Relaxed structures: BaTiO3

In BaTiO3, a fraction x of the Ba atoms was replaced by Sr. Every composition used one cell of 15 atoms with 3 of these sites, and the atoms and the lattice relaxed.

Ba2SrTi3O9 (P-3m1), unstable to distortion according to a learned potential, relaxed in r2SCAN:
{"group": "P-3m1", "cell": {"a": 5.61, "c": 6.865}, "sites": [["Ba", "2d", "1/3", "2/3", 0.1666], ["O", "3f", 0, 0.5, 0.5], ["O", "6i", 0.1652, 0.3304, 0.8298], ["Sr", "1b", 0, 0, 0.5], ["Ti", "1a", 0, 0, 0], ["Ti", "2d", "1/3", "2/3", 0.6649]]}

Ba2SrTi3O9 (P-3m1), unstable to distortion according to a learned potential, relaxed in PBE:
{"group": "P-3m1", "cell": {"a": 5.648, "c": 6.911}, "sites": [["Ba", "2d", "1/3", "2/3", 0.1668], ["O", "3f", 0, 0.5, 0.5], ["O", "6i", 0.1653, 0.3307, 0.8301], ["Sr", "1b", 0, 0, 0.5], ["Ti", "1a", 0, 0, 0], ["Ti", "2d", "1/3", "2/3", 0.665]]}
